Computed properties of CaAu2As2 (I4/mmm)

CaAu2As2 was derived from CaAg2As2 (I4/mmm) by replacing Ag by Au.

r2SCAN: meta-GGA DFT (our DFT code), gave the structure
PBEsol: plane-wave DFT (our DFT code), relaxed for itself

Computing times, on virtual CPUs of a shared AMD EPYC server
Method | k-points | One run
r2SCAN (our DFT code) | 10×10×10 | 68 s on 1 CPU
r2SCAN (VASP) | 10×10×10 | not given
PBEsol (our DFT code) | 10×10×10 | 39 s on 1 CPU
r2SCAN+SOC (our DFT code) | 10×10×10 | 1.7 min on 2 CPUs
rMGGAC (VASP) | 10×10×10 | not given
HSE06 (our DFT code) | 6×6×6 | 77 s on 2 CPUs
One run is the wall time to compute the 5-atom cell from scratch, at fixed geometry with those k-points, plus any analysis of its bands, orbitals and charges, which differs between methods.

A machine-learned potential finds that this structure, once disturbed, distorts and gains at least 78 meV per atom. The plasma energy is the unscreened one, from the bands' slopes on the Fermi surface, which was sampled on a fine grid of its own, and not on the k-mesh. It is not the plasmon's energy, which is shifted by transitions between bands. Among metals that have been measured, Drude fits to optical data mostly come within 10% of such values for simple and noble metals. They are up to about 40% lower for transition metals and their compounds, and lower still for strongly correlated ones. The mean over directions is a root mean square, and can be far from the value in any one direction: here the values in the basal plane and along c differ by a factor of up to 1.6. Spin-orbit coupling can matter with Au: in tests on metals with 5d elements, it lowered the plasma energy by 5% typically and 17% at most. The product ρλ of resistivity and mean free path follows from the Fermi surface alone, which was sampled on a fine grid of its own, and not on the k-mesh. It assumes one mean free path λ for all electrons, and gives neither ρ nor λ by itself. The smaller it is, the less resistivity a thin film's or wire's surfaces add. As a guide to real films it is rough: among metals that have been measured, fits to resistivity against thickness match it for some, and are larger for most, at times tenfold. The mean over directions is a harmonic one, and can be far from the value in any one direction: here the values in the basal plane and along c differ by a factor of up to 2.4. Spin-orbit coupling can matter with Au: in tests on W and Pt, it raised ρλ by 10 to 25%. A review of the runs doubts the band gap from rMGGAC (VASP), as the run may have ended in a false, metastable or unconverged electronic or spin state.

data_CaAu2As2
_symmetry_space_group_name_H-M 'I4/mmm'
_symmetry_Int_Tables_number 139
_cell_length_a 4.216
_cell_length_b 4.216
_cell_length_c 11.901
_cell_angle_alpha 90
_cell_angle_beta 90
_cell_angle_gamma 90
loop_
_atom_site_label
_atom_site_fract_x
_atom_site_fract_y
_atom_site_fract_z
Ca1 0 0 0
As1 0 0 0.3926
Au1 0 0.5 0.25

Method | Formation energy (eV/atom) | Volume per atom (Å³) | Drude plasma energy (mean over directions), in eV | Resistivity times mean free path, ρλ (mean over directions), in 10⁻¹⁶ Ω m²
r2SCAN | −0.426 | 21.16 | 4.18 | 20.2
PBEsol | −0.402 | 20.62 | 4.45 | 18.1

It has no band gap in r2SCAN.

At 0 K, PBEsol finds almost no stiffness against one strain.